Relaxed structures: MoVSSe3

The amount of P in strained MoVSSe3 was varied, by putting it in place of one Se atom (site 1 of 3) in cells of 24 and 12 atoms. In each cell the atoms and the lattice normal to the strained plane relaxed.

MoVSSe3 (P3m1), under -1% of biaxial strain in the (0001) plane, spin-polarized, relaxed in PBE+D3(BJ) (GPAW):
{"group": "P3m1", "cell": {"a": 3.216, "c": 12.368}, "sites": [["Mo", "1a", 0, 0, 0.2456], ["S", "1a", 0, 0, 0.8755], ["Se", "1a", 0, 0, 0.6267], ["Se", "1c", "2/3", "1/3", 0.1087], ["Se", "1c", "2/3", "1/3", 0.3828], ["V", "1c", "2/3", "1/3", 0.7608]]}

P substituting for Se (site 1 of 3) in MoVSSe3 (P3m1), under -1% of biaxial strain in the (0001) plane, 8.33% P, spin-polarized, relaxed in PBE+D3(BJ) (GPAW):
{"group": "P3m1", "cell": {"a": 6.432, "c": 12.208}, "sites": [["Mo", "1c", "2/3", "1/3", 0.2435], ["Mo", "3d", 0.1648, 0.3296, 0.2435], ["P", "1a", 0, 0, 0.1166], ["S", "1c", "2/3", "1/3", 0.8778], ["S", "3d", 0.1656, 0.3312, 0.8781], ["Se", "1a", 0, 0, 0.3844], ["Se", "1c", "2/3", "1/3", 0.6264], ["Se", "3d", 0.0004, 0.5002, 0.1054], ["Se", "3d", 0.1671, 0.3342, 0.6259], ["Se", "3d", 0.5006, 0.0012, 0.3825], ["V", "1a", 0, 0, 0.76], ["V", "3d", 0.0005, 0.5003, 0.7616]]}

P substituting for Se (site 1 of 3) in MoVSSe3 (P3m1), under -1% of biaxial strain in the (0001) plane, 16.7% P, spin-polarized, relaxed in PBE+D3(BJ) (GPAW):
12
Lattice="1.6081 2.7853 0 -3.2162 0 0 0 0 23.452" pbc="T T T"
P -0.014 0.934 1.022
Mo -1.623 1.862 2.477
Se -0.014 0.934 4.204
Se -1.623 1.862 7.179
V -0.014 0.934 8.836
S -1.623 1.862 10.243
Se -1.623 0.005 13.028
Mo -0.014 0.934 14.716
Se -1.623 0.005 16.413
Se -0.014 0.934 19.379
V -1.623 0.005 21
S -0.014 0.934 22.358
